Monoclinic Co2Cr2Nb2O9 from first principles

The starting structure is that of Co4Ta2O9 (P-3c1), with the Co on one of its sites replaced by Cr, and Ta replaced by Nb.

Method
VASP relaxed the atoms and the lattice in PBE+U, with PBE PAW potentials (O, Cr_pv, Co, Nb_pv), a 520 eV cutoff, Gaussian smearing of 0.05 eV, U = 3.7 eV on Cr d, U = 3.32 eV on Co d and 5×5×2 k-points along the computed cell's own vectors. r2SCAN was run once at that geometry, with no U, from the same starting spins. Its potential for Cr has the 3p shell in the core. The spins are collinear and spin–orbit coupling is left out, so no moment has an orbital part. An atom's moment is the part within a sphere round it, so the atoms' moments needn't add up to the cell's. In a test, such moments on V to Ni lay typically 0.2 to 0.4 μB from measured ordered moments. In a test, a search of spin orders like the one below ended with antiparallel spins for three in four known antiferromagnets, and with parallel ones for seven in eight ferromagnets.

Computing times, on virtual CPUs of a shared Intel Xeon server
Method | k-points | Work | Runs | Total CPU time
PBE+U (VASP) | 5×5×2 | 1 cell of 30 atoms, relaxed | 23 | 43 h
r2SCAN (VASP) | 5×5×2 | 1 cell of 30 atoms, fixed geometry | 1 | 5.8 h
A total includes any relaxation, mostly from another method's geometry, and further runs for band edges, spin states, other properties or references, whose cells and meshes can differ.

The PBE+U formation energy is against the pure elements, each relaxed by the same method but with no U on Cr or Co. It includes the fitted corrections of Wang et al. (2021) that the Materials Project uses: −0.687 eV for each O, −1.999 eV for each Cr and −1.638 eV for each Co. In a test on known compounds, such values lay typically 0.05 eV per atom from measured enthalpies, and over 0.18 in one case of ten. It doesn't show whether the crystal is stable against other compounds.

Results
Net spin moment of the 30-atom cell: PBE+U gives 28.00 μB, r2SCAN gives 27.98 μB
Formation energy: PBE+U gives −2.262 eV/atom
Volume: PBE+U gives 11.66 Å³ per atom

In PBE+U the state given has parallel spins, and a gap at the computed k-points. Its spins started with sizes of 4 μB on Cr, 4 μB on Co and 0.6 μB on Nb. The crystal was first relaxed from a start with parallel spins, and two other patterns of signs were then tried at that geometry. The first state was taken further. The nearest other had antiparallel spins that cancel, and lay 190 meV per atom of Co, Cr or Nb above it. An order that wasn't tried may lie lower. While the symmetry was kept, the lowest of these states had partly filled d levels and no gap. So it was relaxed again with no symmetry, which lets the d orbitals fill otherwise. That lowered it by 21 meV per atom, and gave the structure and values here. The orders weren't compared again. Any distortions of under 0.02 Å were then averaged out. The crystal started in the space group P-3c1 and ended in Cc. That change may belong to this one state at 0 K, and need not be seen in a sample.

Structure
The crystal is monoclinic, Cc (No. 9), with a = 9.149 Å, b = 5.275 Å, c = 14.504 Å, β = 91.9°. These and the sites are of the conventional cell, and the computed one has 30 atoms.

Element | Site | Position | Spin moment in PBE+U (μB) | Spin moment in r2SCAN (μB)
O | 4a | 0.3546, 0.6551, 0.2484 | 0.07 | 0.10
O | 4a | 0.3299, 0.3677, 0.4177 | 0.00 | 0.00
O | 4a | 0.1405, 0.1598, 0.2490 | 0.08 | 0.11
O | 4a | 0.1664, 0.1591, 0.9087 | 0.01 | 0.01
O | 4a | 0.0225, 0.3373, 0.4149 | 0.00 | 0.00
O | 4a | 0.4960, 0.2190, 0.2519 | 0.08 | 0.10
O | 4a | 0.4918, 0.1724, 0.5777 | 0.00 | −0.01
O | 4a | 0.3399, 0.3070, 0.0835 | 0.00 | 0.01
O | 4a | 0.1678, 0.1440, 0.5947 | 0.02 | 0.01
Cr | 4a | 0.1707, 0.4925, 0.0107 | 3.68 | 3.58
Cr | 4a | 0.3346, 0.0129, 0.4875 | 3.68 | 3.59
Co | 4a | 0.1672, 0.5128, 0.3018 | 2.72 | 2.68
Co | 4a | 0.3272, 0.0129, 0.1993 | 2.72 | 2.68
Nb | 4a | 0.4991, 0.5051, 0.1425 | 0.20 | 0.33
Nb | 4a | 0.4986, 0.5144, 0.3565 | 0.22 | 0.35